Triclinic LiSn2Cl5 from first principles

The starting structure is a calculated one from the Alexandria database (agm005866793).

VASP relaxed the cell in PBEsol, with PBE PAW potentials (Li_sv, Cl, Sn_d), a 520 eV cutoff, Gaussian smearing of 0.02 eV. That geometry also served for the hybrid HSE06 (VASP), r2SCAN (GPAW) and r2SCAN-L (VASP).

Computing times, on virtual CPUs of a shared AMD EPYC server
Method | k-points | One run
PBEsol (VASP) | 5×4×4 | not given
r2SCAN (GPAW) | 5×4×4 | 6.6 min on 8 CPUs
r2SCAN-L (VASP) | 5×4×4 | not given
HSE12 (VASP) | 3×2×2 | not given
HSE06 (VASP) | 3×3×3 | not given
One run is the wall time to compute the 8-atom cell from scratch, at fixed geometry with those k-points, plus any analysis of its bands, orbitals and charges, which differs between methods. Semilocal runs correct the energies, forces and stresses of HSE06 (VASP) for a coarse k-mesh, and a single run's time leaves them out.

r2SCAN-L is an orbital-free form of r2SCAN, which takes the density's Laplacian in place of the kinetic energy density. r2SCAN-L typically makes a semiconductor's gap 0.8 eV too narrow. The HSE06 k-mesh is coarse, which can put its gap about 0.05 eV off.

Band gap (eV): PBEsol gives 2.40, HSE06 gives 3.27, r2SCAN gives 2.72, r2SCAN-L gives 2.63
Formation energy (eV/atom): PBEsol gives −1.211
Volume per atom (Å³): PBEsol gives 26.72
Harmonic-mean electron mass (m_e): PBEsol gives 0.660, HSE06 gives 0.643, r2SCAN gives 0.664, r2SCAN-L gives 0.698

In PBEsol the gap is indirect; the valence edge is mainly Cl p and Sn s; the conduction edge is mainly Sn p. Local-orbital LDA in the program SIESTA has no result, as its relaxation didn't settle in 14 steps. r2SCAN in the program VASP has no result, as its relaxation didn't settle in 14 steps.

Triclinic, P1 (No. 1), with a = 5.539 Å, b = 6.504 Å, c = 6.786 Å, α = 76.2°, β = 78.7°, γ = 64.9°
Li (0.025, 0.995, 0.993)
Cl (0.098, 0.760, 0.343), (0.053, 0.227, 0.640), (0.275, 0.621, 0.856), (0.581, 0.996, 0.988), (0.852, 0.370, 0.124)
Sn (0.310, 0.337, 0.238), (0.826, 0.649, 0.733)

Li has 6 Cl at 2.47 to 3.07 Å; Sn has 6 Cl at 2.67 to 3.08 Å.